Relaxed structures: MgZnO2

Biaxial strain was applied to MgZnO2 in the (100) plane. Positive strain is tensile. Indices refer to the conventional cell of the ordered crystal (Pmmn). On the cubic axes of the simpler crystal in which Mg and Zn aren't told apart, (100) is of the type {110}. The atoms and the rest of the lattice relaxed, so that the only stress is the imposed one.

MgZnO2 (Pmmn), relaxed in optB88-vdW (SIESTA):
{"group": "Pmmn", "origin": 2, "cell": {"a": 3.039, "b": 4.287, "c": 6.054}, "sites": [["Mg", "2a", 0.25, 0.25, 0.6269], ["O", "2b", 0.25, 0.75, 0.1288], ["O", "2b", 0.25, 0.75, 0.6188], ["Zn", "2a", 0.25, 0.25, 0.1263]]}

MgZnO2 (Pmmn), +1% biaxial strain in the (100) plane, relaxed in r2SCAN (VASP):
{"group": "Pmmn", "origin": 2, "cell": {"a": 2.984, "b": 4.274, "c": 6.048}, "sites": [["Mg", "2a", 0.25, 0.25, 0.6258], ["O", "2b", 0.25, 0.75, 0.13], ["O", "2b", 0.25, 0.75, 0.6183], ["Zn", "2a", 0.25, 0.25, 0.1269]]}

MgZnO2 (Pmmn), +1% biaxial strain in the (100) plane, relaxed in PBEsol (VASP):
{"group": "Pmmn", "origin": 2, "cell": {"a": 2.989, "b": 4.283, "c": 6.047}, "sites": [["Mg", "2a", 0.25, 0.25, 0.6267], ["O", "2b", 0.25, 0.75, 0.1287], ["O", "2b", 0.25, 0.75, 0.6189], ["Zn", "2a", 0.25, 0.25, 0.1265]]}

MgZnO2 (Pmmn), +1% biaxial strain in the (100) plane, relaxed in optB88-vdW (SIESTA):
{"group": "Pmmn", "origin": 2, "cell": {"a": 3.022, "b": 4.329, "c": 6.115}, "sites": [["Mg", "2a", 0.25, 0.25, 0.6269], ["O", "2b", 0.25, 0.75, 0.1289], ["O", "2b", 0.25, 0.75, 0.6191], ["Zn", "2a", 0.25, 0.25, 0.1258]]}

MgZnO2 (Pmmn), +2% biaxial strain in the (100) plane, relaxed in r2SCAN (VASP):
{"group": "Pmmn", "origin": 2, "cell": {"a": 2.967, "b": 4.316, "c": 6.108}, "sites": [["Mg", "2a", 0.25, 0.25, 0.6257], ["O", "2b", 0.25, 0.75, 0.13], ["O", "2b", 0.25, 0.75, 0.6185], ["Zn", "2a", 0.25, 0.25, 0.1263]]}

MgZnO2 (Pmmn), +2% biaxial strain in the (100) plane, relaxed in PBEsol (VASP):
{"group": "Pmmn", "origin": 2, "cell": {"a": 2.971, "b": 4.325, "c": 6.107}, "sites": [["Mg", "2a", 0.25, 0.25, 0.6267], ["O", "2b", 0.25, 0.75, 0.1286], ["O", "2b", 0.25, 0.75, 0.619], ["Zn", "2a", 0.25, 0.25, 0.1262]]}

MgZnO2 (Pmmn), +2% biaxial strain in the (100) plane, relaxed in optB88-vdW (SIESTA):
{"group": "Pmmn", "origin": 2, "cell": {"a": 3.004, "b": 4.372, "c": 6.176}, "sites": [["Mg", "2a", 0.25, 0.25, 0.6272], ["O", "2b", 0.25, 0.75, 0.1287], ["O", "2b", 0.25, 0.75, 0.6192], ["Zn", "2a", 0.25, 0.25, 0.1259]]}

MgZnO2 (Pmmn), +3% biaxial strain in the (100) plane, relaxed in r2SCAN (VASP):
{"group": "Pmmn", "origin": 2, "cell": {"a": 2.951, "b": 4.359, "c": 6.168}, "sites": [["Mg", "2a", 0.25, 0.25, 0.6258], ["O", "2b", 0.25, 0.75, 0.1299], ["O", "2b", 0.25, 0.75, 0.6187], ["Zn", "2a", 0.25, 0.25, 0.1261]]}

MgZnO2 (Pmmn), +3% biaxial strain in the (100) plane, relaxed in PBEsol (VASP):
{"group": "Pmmn", "origin": 2, "cell": {"a": 2.955, "b": 4.368, "c": 6.167}, "sites": [["Mg", "2a", 0.25, 0.25, 0.6268], ["O", "2b", 0.25, 0.75, 0.1285], ["O", "2b", 0.25, 0.75, 0.6192], ["Zn", "2a", 0.25, 0.25, 0.126]]}

MgZnO2 (Pmmn), +3% biaxial strain in the (100) plane, relaxed in optB88-vdW (SIESTA):
{"group": "Pmmn", "origin": 2, "cell": {"a": 2.989, "b": 4.415, "c": 6.236}, "sites": [["Mg", "2a", 0.25, 0.25, 0.6273], ["O", "2b", 0.25, 0.75, 0.1285], ["O", "2b", 0.25, 0.75, 0.6193], ["Zn", "2a", 0.25, 0.25, 0.126]]}

MgZnO2 (Pmmn), +3% biaxial strain in the (100) plane, other dimensions held, relaxed in r2SCAN (VASP):
{"group": "Pmmn", "origin": 2, "cell": {"a": 3.003, "b": 4.359, "c": 6.168}, "sites": [["Mg", "2a", 0.25, 0.25, 0.6258], ["O", "2b", 0.25, 0.75, 0.1298], ["O", "2b", 0.25, 0.75, 0.6189], ["Zn", "2a", 0.25, 0.25, 0.126]]}

MgZnO2 (Pmmn), +3% biaxial strain in the (100) plane, other dimensions held, relaxed in PBEsol (VASP):
{"group": "Pmmn", "origin": 2, "cell": {"a": 3.008, "b": 4.368, "c": 6.167}, "sites": [["Mg", "2a", 0.25, 0.25, 0.6269], ["O", "2b", 0.25, 0.75, 0.1283], ["O", "2b", 0.25, 0.75, 0.6195], ["Zn", "2a", 0.25, 0.25, 0.126]]}

MgZnO2 (Pmmn), +3% biaxial strain in the (100) plane, other dimensions held, relaxed in optB88-vdW (SIESTA):
{"group": "Pmmn", "origin": 2, "cell": {"a": 3.039, "b": 4.415, "c": 6.236}, "sites": [["Mg", "2a", 0.25, 0.25, 0.6271], ["O", "2b", 0.25, 0.75, 0.1282], ["O", "2b", 0.25, 0.75, 0.6197], ["Zn", "2a", 0.25, 0.25, 0.1255]]}
